Relaxed structures: NbMn8Ru3

One point defect at a time was put into NbMn8Ru3: Nb-on-Mn antisite (site 1 of 4); Mn-on-Ru antisite (next to 12 Mn, 1 Nb and 3 Ru); Ru vacancy (next to 12 Mn, 3 Nb and 1 Ru). The perfect cell has 36 atoms. Its lattice was held, and the atoms relaxed.

NbMn8Ru3 (P3m1), relaxed in r2SCAN:
{"group": "P3m1", "cell": {"a": 4.642, "c": 7.591}, "sites": [["Mn", "1c", "2/3", "1/3", 0.437], ["Mn", "1c", "2/3", "1/3", 0.9376], ["Mn", "3d", 0.0178, 0.5089, 0.1934], ["Mn", "3d", 0.3184, 0.1592, 0.6849], ["Nb", "1a", 0, 0, 0.9994], ["Ru", "1a", 0, 0, 0.3698], ["Ru", "1b", "1/3", "2/3", 0.5058], ["Ru", "1b", "1/3", "2/3", 0.8621]]}

NbMn8Ru3 (P3m1), relaxed in r2SCAN+rVV10:
{"group": "P3m1", "cell": {"a": 4.631, "c": 7.573}, "sites": [["Mn", "1b", "1/3", "2/3", 0.4371], ["Mn", "1b", "1/3", "2/3", 0.9377], ["Mn", "3d", 0.1594, 0.3187, 0.6849], ["Mn", "3d", 0.5088, 0.0176, 0.1933], ["Nb", "1a", 0, 0, 0.9994], ["Ru", "1a", 0, 0, 0.37], ["Ru", "1c", "2/3", "1/3", 0.5057], ["Ru", "1c", "2/3", "1/3", 0.8624]]}

A neutral Nb-on-Mn antisite (site 1 of 4) in NbMn8Ru3 (P3m1), 36-atom cell, relaxed in r2SCAN:
{"group": "P31m", "cell": {"a": 8.04, "c": 7.591}, "sites": [["Mn", "1a", 0, 0, 0.4368], ["Mn", "2b", "1/3", "2/3", 0.4373], ["Mn", "2b", "1/3", "2/3", 0.9361], ["Mn", "3c", 0, 0.1799, 0.6731], ["Mn", "3c", 0, 0.8215, 0.2016], ["Mn", "6d", 0.1583, 0.6661, 0.1942], ["Mn", "6d", 0.159, 0.4948, 0.6849], ["Nb", "1a", 0, 0, 0.9348], ["Nb", "3c", 0, 0.3428, 0.0024], ["Ru", "3c", 0, 0.3366, 0.3702], ["Ru", "3c", 0, 0.6625, 0.862], ["Ru", "3c", 0, 0.6653, 0.5065]]}

A neutral Nb-on-Mn antisite (site 1 of 4) in NbMn8Ru3 (P3m1), 36-atom cell, relaxed in PBEsol:
{"group": "P31m", "cell": {"a": 8.004, "c": 7.569}, "sites": [["Mn", "1a", 0, 0, 0.4364], ["Mn", "2b", "1/3", "2/3", 0.437], ["Mn", "2b", "1/3", "2/3", 0.9373], ["Mn", "3c", 0, 0.1792, 0.6732], ["Mn", "3c", 0, 0.8221, 0.2009], ["Mn", "6d", 0.1587, 0.6661, 0.1938], ["Mn", "6d", 0.1592, 0.4949, 0.685], ["Nb", "1a", 0, 0, 0.9354], ["Nb", "3c", 0, 0.3425, 0.0026], ["Ru", "3c", 0, 0.3364, 0.3707], ["Ru", "3c", 0, 0.6622, 0.8614], ["Ru", "3c", 0, 0.6653, 0.5071]]}

A neutral Nb-on-Mn antisite (site 1 of 4) in NbMn8Ru3 (P3m1), 36-atom cell, relaxed in r2SCAN+rVV10:
{"group": "P31m", "cell": {"a": 8.021, "c": 7.573}, "sites": [["Mn", "1a", 0, 0, 0.5632], ["Mn", "2b", "1/3", "2/3", 0.0639], ["Mn", "2b", "1/3", "2/3", 0.5626], ["Mn", "3c", 0, 0.1784, 0.7985], ["Mn", "3c", 0, 0.8203, 0.3269], ["Mn", "6d", 0.1584, 0.4923, 0.8059], ["Mn", "6d", 0.1591, 0.6643, 0.3151], ["Nb", "1a", 0, 0, 0.0652], ["Nb", "3c", 0, 0.6574, 0.9976], ["Ru", "3c", 0, 0.3347, 0.4936], ["Ru", "3c", 0, 0.3374, 0.1377], ["Ru", "3c", 0, 0.6635, 0.6296]]}

A neutral Mn-on-Ru antisite (next to 12 Mn, 1 Nb and 3 Ru) in NbMn8Ru3 (P3m1), 36-atom cell, spin-polarized, relaxed in r2SCAN (doubtful):
{"group": "P31m", "cell": {"a": 8.04, "c": 7.591}, "sites": [["Mn", "1a", 0, 0, 0.3838], ["Mn", "3c", 0, 0.4951, 0.194], ["Mn", "3c", 0, 0.6662, 0.4405], ["Mn", "3c", 0, 0.6678, 0.9287], ["Mn", "3c", 0, 0.8411, 0.684], ["Mn", "6d", 0.161, 0.3321, 0.1912], ["Mn", "6d", 0.1752, 0.6674, 0.6835], ["Nb", "1a", 0, 0, 0.0023], ["Nb", "2b", "1/3", "2/3", 0.9976], ["Ru", "2b", "1/3", "2/3", 0.3772], ["Ru", "3c", 0, 0.3318, 0.5063], ["Ru", "3c", 0, 0.3341, 0.8656]]}

A neutral Mn-on-Ru antisite (next to 12 Mn, 1 Nb and 3 Ru) in NbMn8Ru3 (P3m1), 36-atom cell, spin-polarized, relaxed in PBEsol:
{"group": "P31m", "cell": {"a": 8.004, "c": 7.569}, "sites": [["Mn", "1a", 0, 0, 0.3722], ["Mn", "3c", 0, 0.492, 0.1929], ["Mn", "3c", 0, 0.6664, 0.4367], ["Mn", "3c", 0, 0.6668, 0.9372], ["Mn", "3c", 0, 0.8415, 0.6831], ["Mn", "6d", 0.1573, 0.3312, 0.1936], ["Mn", "6d", 0.1742, 0.6672, 0.685], ["Nb", "1a", 0, 0, 0.9995], ["Nb", "2b", "1/3", "2/3", 0.0009], ["Ru", "2b", "1/3", "2/3", 0.3709], ["Ru", "3c", 0, 0.3331, 0.506], ["Ru", "3c", 0, 0.3337, 0.8618]]}

A neutral Mn-on-Ru antisite (next to 12 Mn, 1 Nb and 3 Ru) in NbMn8Ru3 (P3m1), 36-atom cell, spin-polarized, relaxed in r2SCAN+rVV10 (doubtful):
{"group": "P31m", "cell": {"a": 8.021, "c": 7.573}, "sites": [["Mn", "1a", 0, 0, 0.6163], ["Mn", "3c", 0, 0.159, 0.3164], ["Mn", "3c", 0, 0.332, 0.0707], ["Mn", "3c", 0, 0.3337, 0.5598], ["Mn", "3c", 0, 0.5049, 0.8058], ["Mn", "6d", 0.1606, 0.8289, 0.8086], ["Mn", "6d", 0.1748, 0.5076, 0.3165], ["Nb", "1a", 0, 0, 0.9983], ["Nb", "2b", "1/3", "2/3", 0.0021], ["Ru", "2b", "1/3", "2/3", 0.6234], ["Ru", "3c", 0, 0.6658, 0.1341], ["Ru", "3c", 0, 0.6683, 0.4941]]}

A neutral Ru vacancy (next to 12 Mn, 3 Nb and 1 Ru) in NbMn8Ru3 (P3m1), 36-atom cell, relaxed in r2SCAN:
{"group": "P31m", "cell": {"a": 8.04, "c": 7.591}, "sites": [["Mn", "3c", 0, 0.1561, 0.1956], ["Mn", "3c", 0, 0.3344, 0.4351], ["Mn", "3c", 0, 0.3404, 0.9406], ["Mn", "3c", 0, 0.5061, 0.6829], ["Mn", "6d", 0.1599, 0.8279, 0.6856], ["Mn", "6d", 0.1747, 0.5076, 0.192], ["Nb", "3c", 0, 0.6739, 0.995], ["Ru", "1a", 0, 0, 0.5133], ["Ru", "2b", "1/3", "2/3", 0.5085], ["Ru", "2b", "1/3", "2/3", 0.8643], ["Ru", "3c", 0, 0.6653, 0.3687]]}

A neutral Ru vacancy (next to 12 Mn, 3 Nb and 1 Ru) in NbMn8Ru3 (P3m1), 36-atom cell, relaxed in PBEsol:
{"group": "P31m", "cell": {"a": 8.004, "c": 7.569}, "sites": [["Mn", "3c", 0, 0.1571, 0.1944], ["Mn", "3c", 0, 0.3339, 0.4355], ["Mn", "3c", 0, 0.3397, 0.9397], ["Mn", "3c", 0, 0.5062, 0.6832], ["Mn", "6d", 0.1596, 0.8277, 0.6856], ["Mn", "6d", 0.1743, 0.5075, 0.1923], ["Nb", "3c", 0, 0.6728, 0.9958], ["Ru", "1a", 0, 0, 0.5123], ["Ru", "2b", "1/3", "2/3", 0.5089], ["Ru", "2b", "1/3", "2/3", 0.8641], ["Ru", "3c", 0, 0.6659, 0.369]]}

A neutral Ru vacancy (next to 12 Mn, 3 Nb and 1 Ru) in NbMn8Ru3 (P3m1), 36-atom cell, relaxed in r2SCAN+rVV10:
{"group": "P31m", "cell": {"a": 8.021, "c": 7.573}, "sites": [["Mn", "3c", 0, 0.4938, 0.317], ["Mn", "3c", 0, 0.66, 0.0596], ["Mn", "3c", 0, 0.6656, 0.5648], ["Mn", "3c", 0, 0.8437, 0.8046], ["Mn", "6d", 0.16, 0.3319, 0.3144], ["Mn", "6d", 0.1746, 0.667, 0.808], ["Nb", "3c", 0, 0.326, 0.0049], ["Ru", "1a", 0, 0, 0.4869], ["Ru", "2b", "1/3", "2/3", 0.1354], ["Ru", "2b", "1/3", "2/3", 0.4917], ["Ru", "3c", 0, 0.3346, 0.631]]}
